Relaxed structures: AuCu3

Films of AuCu3 with (11-20) faces were cut to different thicknesses. Each has the bulk's composition, and bare surfaces. Indices refer to the conventional cell of the ordered crystal (R-3m). On the cubic axes of the simpler crystal in which Cu and Au aren't told apart, (11-20) is of the type {110}. The in-plane lattice was held at the bulk's, and all atoms relaxed.

AuCu3 (R-3m), relaxed in PBEsol (VASP):
{"group": "R-3m", "cell": {"a": 2.697, "c": 25.024}, "sites": [["Au", "3b", 0, 0, 0.5], ["Cu", "3a", 0, 0, 0], ["Cu", "6c", 0, 0, 0.2555]]}

The (11-20) surface of AuCu3 (R-3m), 4.0 Å film, relaxed in PBEsol (VASP):
12
Lattice="8.486 -0.0095 0 -0.8522 4.5934 0 0 0 15.6915" pbc="T T F"
Au 4.243 -0.005 6.397
Cu 1.815 1.125 6.642
Cu 5.819 3.458 6.642
Cu -0.426 2.297 6.678
Cu 0 0 7.846
Cu 6.208 1.12 7.846
Au 3.817 2.292 7.846
Cu 1.426 3.464 7.846
Cu 1.815 1.125 9.049
Cu -0.426 2.297 9.014
Cu 5.819 3.458 9.049
Au 4.243 -0.005 9.295

The (11-20) surface of AuCu3 (R-3m), 5.4 Å film, relaxed in PBEsol (VASP):
16
Lattice="8.486 -0.0095 0 -0.8522 4.5934 0 0 0 17.0373" pbc="T T F"
Au 4.243 -0.005 6.38
Cu 1.795 1.112 6.714
Cu 5.839 3.471 6.714
Cu -0.426 2.297 6.779
Au 3.817 2.292 7.691
Cu 0 0 7.844
Cu 6.206 1.118 7.803
Cu 1.428 3.466 7.803
Cu 1.854 1.17 9.234
Cu -0.426 2.297 9.193
Cu 5.78 3.414 9.234
Au 4.243 -0.005 9.346
Cu 0 0 10.258
Cu 6.265 1.175 10.323
Cu 1.369 3.409 10.323
Au 3.817 2.292 10.657

The (11-20) surface of AuCu3 (R-3m), 6.7 Å film, relaxed in PBEsol (VASP):
20
Lattice="8.486 -0.0095 0 -0.8522 4.5934 0 0 0 18.3831" pbc="T T F"
Au 4.243 -0.005 6.352
Cu 1.779 1.099 6.724
Cu 5.855 3.485 6.724
Cu -0.426 2.297 6.805
Au 3.817 2.292 7.695
Cu 0 0 7.918
Cu 6.225 1.126 7.863
Cu 1.409 3.458 7.863
Au 4.243 -0.005 9.192
Cu 1.82 1.179 9.192
Cu -0.426 2.297 9.192
Cu 5.814 3.405 9.192
Cu 0 0 10.465
Cu 6.225 1.126 10.521
Cu 1.409 3.458 10.521
Au 3.817 2.292 10.688
Cu -0.426 2.297 11.578
Cu 1.779 1.099 11.659
Cu 5.855 3.485 11.659
Au 4.243 -0.005 12.031

The (11-20) surface of AuCu3 (R-3m), 8.1 Å film, relaxed in PBEsol (VASP):
24
Lattice="8.486 -0.0095 0 -0.8522 4.5934 0 0 0 19.7288" pbc="T T F"
Au 4.243 -0.005 6.314
Cu 1.773 1.076 6.752
Cu -0.426 2.297 6.841
Cu 5.861 3.508 6.752
Au 3.817 2.292 7.619
Cu 6.216 1.14 7.866
Cu 1.418 3.444 7.866
Cu 0 0 7.968
Au 4.243 -0.005 9.179
Cu 1.812 1.172 9.242
Cu -0.426 2.297 9.247
Cu 5.821 3.412 9.242
Cu 0 0 10.481
Cu 6.247 1.115 10.486
Au 3.817 2.292 10.549
Cu 1.386 3.469 10.486
Cu -0.426 2.297 11.761
Cu 1.844 1.147 11.863
Cu 5.79 3.436 11.863
Au 4.243 -0.005 12.11
Cu 0 0 12.888
Cu 6.287 1.211 12.977
Cu 1.347 3.373 12.977
Au 3.817 2.292 13.414
